Relaxed structures: PbSe

In PbSe, one Pb atom in 16 was replaced by Mg, Ti or Pt. All runs used one cell of 32 atoms, in which the atoms and the lattice relaxed.

Mg substituting for Pb in PbSe (Fm-3m), 1 in 16, relaxed in r2SCAN:
{"group": "Im-3m", "cell": {"a": 12.294}, "sites": [["Mg", "2a", 0, 0, 0], ["Pb", "6b", 0, 0, 0.5], ["Pb", "24h", 0, 0.2485, 0.2485], ["Se", "8c", 0.25, 0.25, 0.25], ["Se", "12d", 0, 0.25, 0.5], ["Se", "12e", 0, 0, 0.2352]]}

Mg substituting for Pb in PbSe (Fm-3m), 1 in 16, relaxed in PBEsol:
{"group": "Im-3m", "cell": {"a": 12.153}, "sites": [["Mg", "2a", 0, 0, 0], ["Pb", "6b", 0, 0, 0.5], ["Pb", "24h", 0, 0.2488, 0.2488], ["Se", "8c", 0.25, 0.25, 0.25], ["Se", "12d", 0, 0.25, 0.5], ["Se", "12e", 0, 0, 0.236]]}

Mg substituting for Pb in PbSe (Fm-3m), 1 in 16, relaxed in r2SCAN+rVV10:
{"group": "Im-3m", "cell": {"a": 12.221}, "sites": [["Mg", "2a", 0, 0, 0], ["Pb", "6b", 0, 0, 0.5], ["Pb", "24h", 0, 0.2486, 0.2486], ["Se", "8c", 0.25, 0.25, 0.25], ["Se", "12d", 0, 0.25, 0.5], ["Se", "12e", 0, 0, 0.2354]]}

Mg substituting for Pb in PbSe (Fm-3m), 1 in 16, relaxed in HSE06:
{"group": "Im-3m", "cell": {"a": 12.271}, "sites": [["Mg", "2a", 0, 0, 0], ["Pb", "6b", 0, 0, 0.5], ["Pb", "24h", 0, 0.2484, 0.2484], ["Se", "8c", 0.25, 0.25, 0.25], ["Se", "12d", 0, 0.25, 0.5], ["Se", "12e", 0, 0, 0.2353]]}

Ti substituting for Pb in PbSe (Fm-3m), 1 in 16, spin-polarized, relaxed in r2SCAN:
{"group": "Im-3m", "cell": {"a": 12.272}, "sites": [["Pb", "6b", 0, 0, 0.5], ["Pb", "24h", 0, 0.2484, 0.2484], ["Se", "8c", 0.25, 0.25, 0.25], ["Se", "12d", 0, 0.25, 0.5], ["Se", "12e", 0, 0, 0.2274], ["Ti", "2a", 0, 0, 0]]}

Ti substituting for Pb in PbSe (Fm-3m), 1 in 16, spin-polarized, relaxed in PBEsol (doubtful):
{"group": "Im-3m", "cell": {"a": 12.119}, "sites": [["Pb", "6b", 0, 0, 0.5], ["Pb", "24h", 0, 0.2486, 0.2486], ["Se", "8c", 0.25, 0.25, 0.25], ["Se", "12d", 0, 0.25, 0.5], ["Se", "12e", 0, 0, 0.2232], ["Ti", "2a", 0, 0, 0]]}

Ti substituting for Pb in PbSe (Fm-3m), 1 in 16, spin-polarized, relaxed in r2SCAN+rVV10:
{"group": "Im-3m", "cell": {"a": 12.197}, "sites": [["Pb", "6b", 0, 0, 0.5], ["Pb", "24h", 0, 0.2486, 0.2486], ["Se", "8c", 0.25, 0.25, 0.25], ["Se", "12d", 0, 0.25, 0.5], ["Se", "12e", 0, 0, 0.2272], ["Ti", "2a", 0, 0, 0]]}

Pt substituting for Pb in PbSe (Fm-3m), 1 in 16, spin-polarized, relaxed in r2SCAN (doubtful):
{"group": "Im-3m", "cell": {"a": 12.255}, "sites": [["Pb", "6b", 0, 0, 0.5], ["Pb", "24h", 0, 0.2484, 0.2484], ["Pt", "2a", 0, 0, 0], ["Se", "8c", 0.25, 0.25, 0.25], ["Se", "12d", 0, 0.25, 0.5], ["Se", "12e", 0, 0, 0.2207]]}

Pt substituting for Pb in PbSe (Fm-3m), 1 in 16, spin-polarized, relaxed in PBEsol:
{"group": "Im-3m", "cell": {"a": 12.082}, "sites": [["Pb", "6b", 0, 0, 0.5], ["Pb", "24h", 0, 0.2487, 0.2487], ["Pt", "2a", 0, 0, 0], ["Se", "8c", 0.25, 0.25, 0.25], ["Se", "12d", 0, 0.25, 0.5], ["Se", "12e", 0, 0, 0.2201]]}

Pt substituting for Pb in PbSe (Fm-3m), 1 in 16, spin-polarized, relaxed in r2SCAN+rVV10:
{"group": "Im-3m", "cell": {"a": 12.168}, "sites": [["Pb", "6b", 0, 0, 0.5], ["Pb", "24h", 0, 0.2484, 0.2484], ["Pt", "2a", 0, 0, 0], ["Se", "8c", 0.25, 0.25, 0.25], ["Se", "12d", 0, 0.25, 0.5], ["Se", "12e", 0, 0, 0.2222]]}
